Relaxed structures: RbKMnF6

One point defect at a time was put into RbKMnF6: K vacancy; Rb vacancy. The perfect cell has 36 atoms. Its lattice was held, and the atoms relaxed.

RbKMnF6 (F-43m), spin-polarized, relaxed in r2SCAN:
{"group": "F-43m", "cell": {"a": 8.312}, "sites": [["F", "24g", 0.0323, 0.25, 0.75], ["K", "4b", 0, 0, 0.5], ["Mn", "4d", 0.25, 0.25, 0.75], ["Rb", "4a", 0, 0, 0]]}

RbKMnF6 (F-43m), spin-polarized, relaxed in PBEsol:
{"group": "F-43m", "cell": {"a": 8.337}, "sites": [["F", "24g", 0.0329, 0.25, 0.75], ["K", "4b", 0, 0, 0.5], ["Mn", "4d", 0.25, 0.25, 0.75], ["Rb", "4a", 0, 0, 0]]}

RbKMnF6 (F-43m), spin-polarized, relaxed in r2SCAN+rVV10:
{"group": "F-43m", "cell": {"a": 8.2}, "sites": [["F", "24g", 0.0295, 0.25, 0.75], ["K", "4b", 0, 0, 0.5], ["Mn", "4d", 0.25, 0.25, 0.75], ["Rb", "4a", 0, 0, 0]]}

A neutral K vacancy in RbKMnF6 (F-43m), 36-atom cell, spin-polarized, relaxed in r2SCAN:
{"group": "P-43m", "cell": {"a": 8.312}, "sites": [["F", "12i", 0.0285, 0.245, 0.755], ["F", "12i", 0.2411, 0.2411, 0.5393], ["K", "3d", 0, 0, 0.5], ["Mn", "4e", 0.246, 0.246, 0.754], ["Rb", "1a", 0, 0, 0], ["Rb", "3c", 0, 0.5, 0.5]]}

A neutral K vacancy in RbKMnF6 (F-43m), 36-atom cell, spin-polarized, relaxed in PBEsol:
{"group": "P-43m", "cell": {"a": 8.337}, "sites": [["F", "12i", 0.029, 0.2449, 0.7551], ["F", "12i", 0.2411, 0.2411, 0.5402], ["K", "3d", 0, 0, 0.5], ["Mn", "4e", 0.2457, 0.2457, 0.7543], ["Rb", "1a", 0, 0, 0], ["Rb", "3c", 0, 0.5, 0.5]]}

A neutral K vacancy in RbKMnF6 (F-43m), 36-atom cell, spin-polarized, relaxed in r2SCAN+rVV10:
{"group": "P-43m", "cell": {"a": 8.2}, "sites": [["F", "12i", 0.0268, 0.246, 0.754], ["F", "12i", 0.2423, 0.2423, 0.5353], ["K", "3d", 0, 0, 0.5], ["Mn", "4e", 0.2473, 0.2473, 0.7527], ["Rb", "1a", 0, 0, 0], ["Rb", "3c", 0, 0.5, 0.5]]}

A neutral Rb vacancy in RbKMnF6 (F-43m), 36-atom cell, spin-polarized, relaxed in r2SCAN:
{"group": "P-43m", "cell": {"a": 8.312}, "sites": [["F", "12i", 0.0352, 0.2536, 0.7464], ["F", "12i", 0.2517, 0.2517, 0.5324], ["K", "1b", 0.5, 0.5, 0.5], ["K", "3d", 0, 0, 0.5], ["Mn", "4e", 0.2496, 0.2496, 0.7504], ["Rb", "3c", 0, 0.5, 0.5]]}

A neutral Rb vacancy in RbKMnF6 (F-43m), 36-atom cell, spin-polarized, relaxed in PBEsol:
{"group": "P-43m", "cell": {"a": 8.337}, "sites": [["F", "12i", 0.0373, 0.255, 0.745], ["F", "12i", 0.2529, 0.2529, 0.5317], ["K", "1b", 0.5, 0.5, 0.5], ["K", "3d", 0, 0, 0.5], ["Mn", "4e", 0.2512, 0.2512, 0.7488], ["Rb", "3c", 0, 0.5, 0.5]]}

A neutral Rb vacancy in RbKMnF6 (F-43m), 36-atom cell, spin-polarized, relaxed in r2SCAN+rVV10:
{"group": "P-43m", "cell": {"a": 8.2}, "sites": [["F", "12i", 0.0305, 0.2516, 0.7484], ["F", "12i", 0.25, 0.25, 0.5314], ["K", "1b", 0.5, 0.5, 0.5], ["K", "3d", 0, 0, 0.5], ["Mn", "4e", 0.2476, 0.2476, 0.7524], ["Rb", "3c", 0, 0.5, 0.5]]}
